Crystal record: CsSrCO3F (P-6m2)

The starting structure is a calculated one from the Open Quantum Materials Database.

Structure relaxed by HSE06 in the program VASP. Also run on that structure: mBJ (VASP). Relaxed separately: r2SCAN (VASP) and the machine-learned potential SevenNet-0.

Computing times, on virtual CPUs of a shared AMD EPYC server
Method | k-points | One run
HSE06 (VASP) | 3×3×3 | 5.7 min on 2 CPUs
r2SCAN (VASP) | 5×5×5 | 3.3 min on 1 CPU
mBJ (VASP) | 5×5×5 | 2.6 min on 1 CPU
DD-RSH-CAM (VASP) | 3×3×3 | 4.6 min on 2 CPUs
HSE06+BSE (VASP) | 6×6×6 | 12 min on 16 CPUs
SevenNet-0 | n/a | under 1 s on 1 CPU
One run is the wall time to compute the 7-atom cell from scratch, at fixed geometry with those k-points, plus any analysis of its bands, orbitals and charges, which differs between methods. One run of DD-RSH-CAM (VASP) leaves out the run for its permittivity. Semilocal runs correct the energies, forces and stresses of HSE06 (VASP) for a coarse k-mesh, and a single run's time leaves them out. The time of a method with +BSE in its name includes its semilocal bands and screening, but not the run whose gap it borrows.

The formation energy's elemental references include diamond-cubic C. The HSE06 k-mesh is coarse, which can put its gap about 0.05 eV off.

data_CsSrCO3F
_symmetry_space_group_name_H-M 'P-6m2'
_symmetry_Int_Tables_number 187
_cell_length_a 5.397
_cell_length_b 5.397
_cell_length_c 4.955
_cell_angle_alpha 90
_cell_angle_beta 90
_cell_angle_gamma 120
loop_
_atom_site_label
_atom_site_fract_x
_atom_site_fract_y
_atom_site_fract_z
C1 0.3333 0.6667 0.5
O1 0.058 0.529 0.5
F1 0 0 0
Sr1 0 0 0.5
Cs1 0.6667 0.3333 0

Band gap (eV): HSE06 gives 6.00, r2SCAN gives 4.88, mBJ gives 7.38
Formation energy (eV/atom): HSE06 gives −2.513, r2SCAN gives −2.620, SevenNet-0 gives −2.452
Volume per atom (Å³): HSE06 gives 17.86, r2SCAN gives 17.65, SevenNet-0 gives 18.23
Bulk modulus (GPa): HSE06 gives 45, r2SCAN gives 49, SevenNet-0 gives 42
Harmonic-mean electron mass (m_e): HSE06 gives 0.521, r2SCAN gives 0.530
Shear modulus (GPa): HSE06 gives 21, r2SCAN gives 21, SevenNet-0 gives 20
Debye temperature from elasticity (K): HSE06 gives 292, r2SCAN gives 292, SevenNet-0 gives 284
Highest TO phonon at Γ (cm⁻¹): SevenNet-0 gives 1394

In HSE06 the gap is direct; the valence edge is mainly O p; the conduction edge is mainly Cs s, O s and Sr s. Excitons were added by the Bethe-Salpeter equation (HSE06+BSE, in VASP), on PBEsol bands moved rigidly to the gap of HSE06. In tests, such excitons' binding energies lay up to 35% above those of published calculations. The ions are held still. In a polar crystal their screening weakens the real binding, at times severalfold if it is well under 1 eV. The equation's k-mesh and limited bands can put its refractive index 5% off, or 10% near the absorption edge. HSE06's gap is often 1 to 3 eV too narrow in a wide-gap crystal, and about 1 eV in a thin film, which puts the excitons too low by as much, and an index up to 15% too high. In HSE06+BSE, the lowest direct exciton's binding energy is 1.89 eV and the mean refractive index at 589 nm is 1.67. The binding energy counts from the smallest direct gap, and that exciton is dark or weak.

At 0 K, PBEsol in the program GPAW finds no imaginary vibration at the zone centre.